Relaxed structures: In2SbAs

The Sb and As atoms of In2SbAs were arranged in different patterns on the sites that they share. All patterns used one cell of 12 atoms with 6 of these sites, and the atoms and the lattice relaxed.

In2SbAs (Cm), Cm order, relaxed in MS2 (VASP):
{"group": "Cm", "cell": {"a": 7.725, "b": 13.391, "c": 7.712, "beta": 109.24}, "sites": [["As", "2a", 0.0014, 0.5, 0.4996], ["As", "4b", 0.4985, 0.1633, 0.9997], ["In", "2a", 0.3623, 0.5, 0.619], ["In", "2a", 0.3879, 0, 0.1324], ["In", "4b", 0.3625, 0.3239, 0.1142], ["In", "4b", 0.3864, 0.1587, 0.6347], ["Sb", "2a", 0.4989, 0.5, 0.0028], ["Sb", "4b", 0.0024, 0.1694, 0.4995]]}

In2SbAs (Cm), Cm order, relaxed in PBE+D4 (CP2K):
{"group": "Cm", "cell": {"a": 7.764, "b": 13.477, "c": 7.759, "beta": 109.23}, "sites": [["As", "2a", 0.4986, 0, 0.4988], ["As", "4b", 0.0006, 0.3367, 0.0007], ["In", "2a", 0.3593, 0.5, 0.6166], ["In", "2a", 0.3893, 0, 0.1322], ["In", "4b", 0.3653, 0.3243, 0.1141], ["In", "4b", 0.385, 0.158, 0.6364], ["Sb", "2a", 0.0001, 0, 0.0006], ["Sb", "4b", 0.0005, 0.1699, 0.4998]]}

In2SbAs (P1), relaxed in PBEsol (VASP):
12
Lattice="-3.1514 6.3094 -3.1551 6.306 3.1498 3.1518 3.1501 3.1572 -6.3076" pbc="T T T"
As 3.162 9.433 -6.274
In 1.559 7.886 -4.873
In 4.655 10.967 -4.664
In 4.799 4.641 -4.635
Sb 3.136 6.316 -3.16
As 6.293 9.476 -3.18
Sb 9.437 6.295 -3.148
In 1.45 4.729 -1.575
In 4.85 7.889 -1.594
Sb 3.144 3.154 -0.006
As 6.305 6.318 -0.019
In 4.725 4.876 1.551

In2SbAs (P1), relaxed in PBE+D4 (CP2K):
12
Lattice="-3.1717 6.3508 -3.1757 6.3459 3.1699 3.1721 3.1701 3.1778 -6.3488" pbc="T T T"
As 3.184 9.494 -6.317
In 1.568 7.941 -4.905
In 4.827 4.672 -4.664
In 4.685 11.037 -4.695
Sb 9.495 6.335 -3.168
Sb 3.154 6.359 -3.18
As 6.333 9.537 -3.2
In 1.46 4.757 -1.587
In 4.879 7.942 -1.604
Sb 3.164 3.174 -0.005
As 6.346 6.358 -0.022
In 4.757 4.907 1.561

In2SbAs (Cm), R3m order, relaxed in PBEsol (VASP):
{"group": "Cm", "cell": {"a": 7.724, "b": 4.458, "c": 7.737, "beta": 109.42}, "sites": [["As", "2a", 0.4999, 0, 0.4981], ["In", "2a", 0.1203, 0.5, 0.8593], ["In", "2a", 0.1301, 0, 0.3883], ["Sb", "2a", 0.0009, 0, 0.0014]]}

In2SbAs (Cm), R3m order, relaxed in MS2 (VASP):
{"group": "Cm", "cell": {"a": 7.725, "b": 4.46, "c": 7.736, "beta": 109.43}, "sites": [["As", "2a", 0.4998, 0, 0.4979], ["In", "2a", 0.1205, 0.5, 0.8595], ["In", "2a", 0.1299, 0, 0.3883], ["Sb", "2a", 0.001, 0, 0.0014]]}

In2SbAs (Cm), R3m order, relaxed in PBE+D4 (CP2K):
{"group": "Cm", "cell": {"a": 7.774, "b": 4.488, "c": 7.787, "beta": 109.42}, "sites": [["As", "2a", 0.4999, 0, 0.4979], ["In", "2a", 0.1203, 0.5, 0.8593], ["In", "2a", 0.1301, 0, 0.3883], ["Sb", "2a", 0.0009, 0, 0.0015]]}
